Relaxed structures: RuAl

In RuAl, every Ru atom was replaced by Fe, Co, Pd or Ir. Each began in the structure of RuAl, and the atoms and the lattice relaxed within its symmetry.

PdAl (Pm-3m), relaxed in PBEsol (GPAW):
{"group": "Pm-3m", "cell": {"a": 3.047}, "sites": [["Al", "1b", 0.5, 0.5, 0.5], ["Pd", "1a", 0, 0, 0]]}

CoAl (Pm-3m), held on the lattice of RuAl, spin-polarized, relaxed in LDA (VASP):
{"group": "Pm-3m", "cell": {"a": 2.958}, "sites": [["Al", "1b", 0.5, 0.5, 0.5], ["Co", "1a", 0, 0, 0]]}
